Relaxed structures: Ta2MoN3

In Ta2MoN3, every Ta atom was replaced by V or W. Each began in the structure of Ta2MoN3, and the atoms and the lattice relaxed within its symmetry.

Ta2MoN3 (R32), relaxed in AM05 (Quantum ESPRESSO):
{"group": "R32", "cell": {"a": 5.027, "c": 8.528}, "sites": [["Mo", "3b", 0, 0, 0.5], ["N", "9d", 0, 0.3301, 0], ["Ta", "6c", 0, 0, 0.1674]]}

Ta2MoN3 (R32), relaxed in r2SCAN-L (VASP):
{"group": "R32", "cell": {"a": 5.076, "c": 8.609}, "sites": [["Mo", "3b", 0, 0, 0.5], ["N", "9d", 0, 0.3288, 0], ["Ta", "6c", 0, 0, 0.1677]]}

Ta2MoN3 (R32), relaxed in TPSS (VASP):
{"group": "R32", "cell": {"a": 5.07, "c": 8.628}, "sites": [["Mo", "3b", 0, 0, 0.5], ["N", "9d", 0, 0.3291, 0], ["Ta", "6c", 0, 0, 0.1676]]}

Ta2MoN3 (R32), relaxed in LDA (SIESTA):
{"group": "R32", "cell": {"a": 5.005, "c": 8.483}, "sites": [["Mo", "3b", 0, 0, 0.5], ["N", "9d", 0, 0.3295, 0], ["Ta", "6c", 0, 0, 0.1674]]}

V2MoN3 (R32), relaxed in r2SCAN-L (VASP):
{"group": "R32", "cell": {"a": 4.834, "c": 8.121}, "sites": [["Mo", "3b", 0, 0, 0.5], ["N", "9d", 0, 0.3279, 0], ["V", "6c", 0, 0, 0.1652]]}

V2MoN3 (R32), relaxed in TPSS (VASP):
{"group": "R32", "cell": {"a": 4.832, "c": 8.136}, "sites": [["Mo", "3b", 0, 0, 0.5], ["N", "9d", 0, 0.3279, 0], ["V", "6c", 0, 0, 0.1655]]}

V2MoN3 (R32), relaxed in HSE06 (our DFT code):
{"group": "R32", "cell": {"a": 4.782, "c": 8.016}, "sites": [["Mo", "3b", 0, 0, 0.5], ["N", "9d", 0, 0.3283, 0], ["V", "6c", 0, 0, 0.1652]]}

V2MoN3 (R32), relaxed in HSE12s (our DFT code):
{"group": "R32", "cell": {"a": 4.764, "c": 7.986}, "sites": [["Mo", "3b", 0, 0, 0.5], ["N", "9d", 0, 0.3284, 0], ["V", "6c", 0, 0, 0.1651]]}

V2MoN3 (R32), relaxed in LDA (SIESTA):
{"group": "R32", "cell": {"a": 4.773, "c": 8.018}, "sites": [["Mo", "3b", 0, 0, 0.5], ["N", "9d", 0, 0.3275, 0], ["V", "6c", 0, 0, 0.1654]]}

MoW2N3 (R32), relaxed in AM05 (Quantum ESPRESSO):
{"group": "R32", "cell": {"a": 4.923, "c": 8.572}, "sites": [["Mo", "3b", 0, 0, 0.5], ["N", "9d", 0, 0.33, 0], ["W", "6c", 0, 0, 0.1676]]}

MoW2N3 (R32), relaxed in r2SCAN-L (VASP):
{"group": "R32", "cell": {"a": 4.971, "c": 8.665}, "sites": [["Mo", "3b", 0, 0, 0.5], ["N", "9d", 0, 0.3291, 0], ["W", "6c", 0, 0, 0.1677]]}

MoW2N3 (R32), relaxed in TPSS (VASP):
{"group": "R32", "cell": {"a": 4.948, "c": 8.677}, "sites": [["Mo", "3b", 0, 0, 0.5], ["N", "9d", 0, 0.3289, 0], ["W", "6c", 0, 0, 0.1676]]}

MoW2N3 (R32), relaxed in HSE06 (our DFT code):
{"group": "R32", "cell": {"a": 4.917, "c": 8.572}, "sites": [["Mo", "3b", 0, 0, 0.5], ["N", "9d", 0, 0.3291, 0], ["W", "6c", 0, 0, 0.1676]]}

MoW2N3 (R32), relaxed in HSE12s (our DFT code):
{"group": "R32", "cell": {"a": 4.904, "c": 8.546}, "sites": [["Mo", "3b", 0, 0, 0.5], ["N", "9d", 0, 0.3291, 0], ["W", "6c", 0, 0, 0.1677]]}

MoW2N3 (R32), relaxed in LDA (SIESTA):
{"group": "R32", "cell": {"a": 4.912, "c": 8.528}, "sites": [["Mo", "3b", 0, 0, 0.5], ["N", "9d", 0, 0.3296, 0], ["W", "6c", 0, 0, 0.1676]]}

V2MoN3 (R32), held on the lattice of Ta2MoN3, relaxed in r2SCAN (our DFT code):
{"group": "R32", "cell": {"a": 5.058, "c": 8.567}, "sites": [["Mo", "3b", 0, 0, 0.5], ["N", "9d", 0, 0.3303, 0], ["V", "6c", 0, 0, 0.1646]]}

V2MoN3 (R32), held on the lattice of Ta2MoN3, relaxed in PBEsol (our DFT code):
{"group": "R32", "cell": {"a": 5.031, "c": 8.53}, "sites": [["Mo", "3b", 0, 0, 0.5], ["N", "9d", 0, 0.3302, 0], ["V", "6c", 0, 0, 0.1647]]}

V2MoN3 (R32), held on the lattice of Ta2MoN3, relaxed in r2SCAN-L (VASP):
{"group": "R32", "cell": {"a": 5.076, "c": 8.609}, "sites": [["Mo", "3b", 0, 0, 0.5], ["N", "9d", 0, 0.3299, 0], ["V", "6c", 0, 0, 0.1646]]}

V2MoN3 (R32), held on the lattice of Ta2MoN3, relaxed in TPSS (VASP):
{"group": "R32", "cell": {"a": 5.07, "c": 8.628}, "sites": [["Mo", "3b", 0, 0, 0.5], ["N", "9d", 0, 0.33, 0], ["V", "6c", 0, 0, 0.1648]]}

V2MoN3 (R32), held on the lattice of Ta2MoN3, relaxed in HSE06 (our DFT code):
{"group": "R32", "cell": {"a": 5.043, "c": 8.51}, "sites": [["Mo", "3b", 0, 0, 0.5], ["N", "9d", 0, 0.3308, 0], ["V", "6c", 0, 0, 0.1645]]}

V2MoN3 (R32), held on the lattice of Ta2MoN3, relaxed in HSE12s (our DFT code):
{"group": "R32", "cell": {"a": 5.032, "c": 8.488}, "sites": [["Mo", "3b", 0, 0, 0.5], ["N", "9d", 0, 0.331, 0], ["V", "6c", 0, 0, 0.1643]]}

V2MoN3 (R32), held on the lattice of Ta2MoN3, relaxed in LDA (SIESTA):
{"group": "R32", "cell": {"a": 5.005, "c": 8.483}, "sites": [["Mo", "3b", 0, 0, 0.5], ["N", "9d", 0, 0.3298, 0], ["V", "6c", 0, 0, 0.1646]]}
